Relaxed structures: YNbO4

In YNbO4, every O atom was replaced by S or Se. Each began in the structure of YNbO4, and the atoms and the lattice relaxed within its symmetry.

YNbS4 (C2/c), relaxed in PBEsol (VASP):
{"group": "C2/c", "cell": {"a": 7.674, "b": 13.3, "c": 6.069, "beta": 126.24}, "sites": [["Nb", "4e", 0, 0.4163, 0.25], ["S", "8f", 0.1192, 0.2909, 0.1061], ["S", "8f", 0.2435, 0.0344, 0.2619], ["Y", "4e", 0, 0.1296, 0.75]]}

YNbSe4 (C2/c), relaxed in PBEsol (VASP):
{"group": "C2/c", "cell": {"a": 7.927, "b": 13.989, "c": 6.347, "beta": 125.52}, "sites": [["Nb", "4e", 0, 0.4178, 0.25], ["Se", "8f", 0.1143, 0.2905, 0.0967], ["Se", "8f", 0.2407, 0.0352, 0.2595], ["Y", "4e", 0, 0.1295, 0.75]]}
